Relaxed structures: CsScS2

One point defect at a time was put into CsScS2: S vacancy (site 1 of 2); S vacancy (site 2 of 2). The perfect cell has 28 atoms. Its lattice was held, and the atoms relaxed.

A neutral S vacancy (site 1 of 2) in CsScS2 (R3m), 28-atom cell, spin-polarized, relaxed in r2SCAN:
{"group": "R3", "cell": {"a": 10.239, "c": 24.055}, "sites": [["Cs", "3a", 0, 0, 0.2875], ["Cs", "9b", 0.05, 0.2378, 0.9528], ["Cs", "9b", 0.1432, 0.7107, 0.2849], ["S", "3a", 0, 0, 0.5077], ["S", "9b", 0.0469, 0.2407, 0.3919], ["S", "9b", 0.0543, 0.238, 0.1767], ["S", "9b", 0.1442, 0.718, 0.7256], ["S", "9b", 0.1477, 0.7136, 0.5057], ["Sc", "3a", 0, 0, 0.1161], ["Sc", "9b", 0.0511, 0.2573, 0.7876], ["Sc", "9b", 0.1394, 0.709, 0.1161]]}

A neutral S vacancy (site 1 of 2) in CsScS2 (R3m), 28-atom cell, spin-polarized, relaxed in PBEsol:
{"group": "R3", "cell": {"a": 10.108, "c": 23.665}, "sites": [["Cs", "3a", 0, 0, 0.7123], ["Cs", "9b", 0.0436, 0.81, 0.3819], ["Cs", "9b", 0.1458, 0.4289, 0.7135], ["S", "3a", 0, 0, 0.4918], ["S", "9b", 0.0467, 0.8148, 0.1604], ["S", "9b", 0.0516, 0.8109, 0.9419], ["S", "9b", 0.1394, 0.426, 0.2755], ["S", "9b", 0.1511, 0.4289, 0.4893], ["Sc", "3a", 0, 0, 0.8841], ["Sc", "9b", 0.0419, 0.8058, 0.5508], ["Sc", "9b", 0.1257, 0.4077, 0.8788]]}

A neutral S vacancy (site 1 of 2) in CsScS2 (R3m), 28-atom cell, spin-polarized, relaxed in r2SCAN+rVV10:
{"group": "R3", "cell": {"a": 10.175, "c": 23.944}, "sites": [["Cs", "3a", 0, 0, 0.2873], ["Cs", "9b", 0.0503, 0.2379, 0.9527], ["Cs", "9b", 0.1438, 0.7107, 0.285], ["S", "3a", 0, 0, 0.508], ["S", "9b", 0.0473, 0.2409, 0.3915], ["S", "9b", 0.054, 0.2381, 0.177], ["S", "9b", 0.144, 0.718, 0.7252], ["S", "9b", 0.1473, 0.7136, 0.5064], ["Sc", "3a", 0, 0, 0.1161], ["Sc", "9b", 0.0509, 0.2561, 0.7875], ["Sc", "9b", 0.1397, 0.7095, 0.116]]}

A neutral S vacancy (site 2 of 2) in CsScS2 (R3m), 28-atom cell, spin-polarized, relaxed in r2SCAN:
{"group": "R3", "cell": {"a": 10.239, "c": 24.055}, "sites": [["Cs", "3a", 0, 0, 0.4294], ["Cs", "9b", 0.05, 0.2407, 0.0947], ["Cs", "9b", 0.1451, 0.7161, 0.4298], ["S", "3a", 0, 0, 0.8694], ["S", "9b", 0.0468, 0.233, 0.5379], ["S", "9b", 0.0516, 0.2405, 0.3182], ["S", "9b", 0.1398, 0.7136, 0.6519], ["S", "9b", 0.1487, 0.7201, 0.8672], ["Sc", "3a", 0, 0, 0.2607], ["Sc", "9b", 0.0422, 0.2363, 0.9272], ["Sc", "9b", 0.1275, 0.7177, 0.2563]]}

A neutral S vacancy (site 2 of 2) in CsScS2 (R3m), 28-atom cell, spin-polarized, relaxed in PBEsol:
{"group": "R3", "cell": {"a": 10.108, "c": 23.665}, "sites": [["Cs", "3a", 0, 0, 0.5704], ["Cs", "9b", 0.0495, 0.8115, 0.2365], ["Cs", "9b", 0.1424, 0.4256, 0.5719], ["S", "3a", 0, 0, 0.1314], ["S", "9b", 0.0467, 0.8064, 0.0141], ["S", "9b", 0.0539, 0.8161, 0.8002], ["S", "9b", 0.1444, 0.4261, 0.3478], ["S", "9b", 0.1474, 0.4341, 0.1294], ["Sc", "3a", 0, 0, 0.7393], ["Sc", "9b", 0.0511, 0.7934, 0.4105], ["Sc", "9b", 0.1391, 0.4304, 0.7396]]}

A neutral S vacancy (site 2 of 2) in CsScS2 (R3m), 28-atom cell, spin-polarized, relaxed in r2SCAN+rVV10:
{"group": "R3", "cell": {"a": 10.175, "c": 23.944}, "sites": [["Cs", "3a", 0, 0, 0.4292], ["Cs", "9b", 0.0501, 0.2406, 0.0948], ["Cs", "9b", 0.1455, 0.7159, 0.4296], ["S", "3a", 0, 0, 0.8691], ["S", "9b", 0.0469, 0.2333, 0.5373], ["S", "9b", 0.0515, 0.2406, 0.3187], ["S", "9b", 0.1399, 0.714, 0.6524], ["S", "9b", 0.1483, 0.7198, 0.867], ["Sc", "3a", 0, 0, 0.2606], ["Sc", "9b", 0.0427, 0.2364, 0.9272], ["Sc", "9b", 0.1286, 0.7174, 0.2564]]}
